Monoclinic Ag2Fe2TeS3 from first principles

This crystal was built from AgGaS2 (I-42d) by replacing 25% of the S by Te in an ordered pattern, then replacing Ga by Fe.

Method
Structure relaxed by r2SCAN in our DFT code. Relaxed separately: PBEsol (GPAW) and the machine-learned potential MACE-MPA-0.

Computing times, on virtual CPUs of a shared AMD EPYC server
Method | k-points | One run
r2SCAN (our DFT code) | 9×9×9 | 3.2 min on 2 CPUs
r2SCAN (VASP) | 9×9×9 | not given
PBEsol (GPAW) | 9×9×9 | not given
r2SCAN (our DFT code, second run) | 9×9×9 | 2.2 min on 2 CPUs
HSE06 (our DFT code) | 5×5×5 | 92 s on 4 CPUs
MACE-MPA-0 | n/a | under 1 s on 1 CPU
One run is the wall time to compute the 8-atom cell from scratch, at fixed geometry with those k-points, plus any analysis of its bands, orbitals and charges, which differs between methods.

The properties listed below are for a state without spin. A further run found that under PBEsol a magnetic state lies lower, so the missing moment comes from the set-up and isn't that functional's prediction. Bulk Ag2Fe2TeS3 was computed without spin, since parallel spins gain little or nothing in it. At its relaxed geometry under PBEsol, an antiparallel start keeps its moments and ends about 70 meV per magnetic atom lower, so the moment, gap and stability given are not the ground state's. The formation energy's elemental references include the S8 molecule. The density of states is a broadened average over interpolated bands, and can be 20% or more from the value at the Fermi level itself.

Structure
The crystal is monoclinic (C2). Its primitive cell in POSCAR format:
Ag2Fe2TeS3
1.0
-2.8752 2.9046 5.0499
2.6497 -2.9046 4.931
2.8752 2.9046 -5.0499
Te S Fe Ag
1 3 2 2
Direct
0.592 0.625 0.467
0.3297 0.807 0.9111
0.211 0.125 0.586
0.8541 0.443 0.0227
0.2143 0.7377 0.4885
0.5008 0.5123 0.9766
0.7597 0.1592 0.4475
0.0383 0.0908 0.1005

Properties
Property | r2SCAN | PBEsol | MACE-MPA-0
Formation energy (eV/atom) | −0.048 | −0.123 | −0.109
Volume per atom (Å³) | 20.01 | 18.82 | 21.65
Density of states at E_F (states/eV per atom) | 0.70 | 0.69 | n/a

It has no band gap in r2SCAN, and the states at the Fermi level are mainly Fe d.

Stability
At 0 K, MACE-MPA-0 finds it unstable against strain.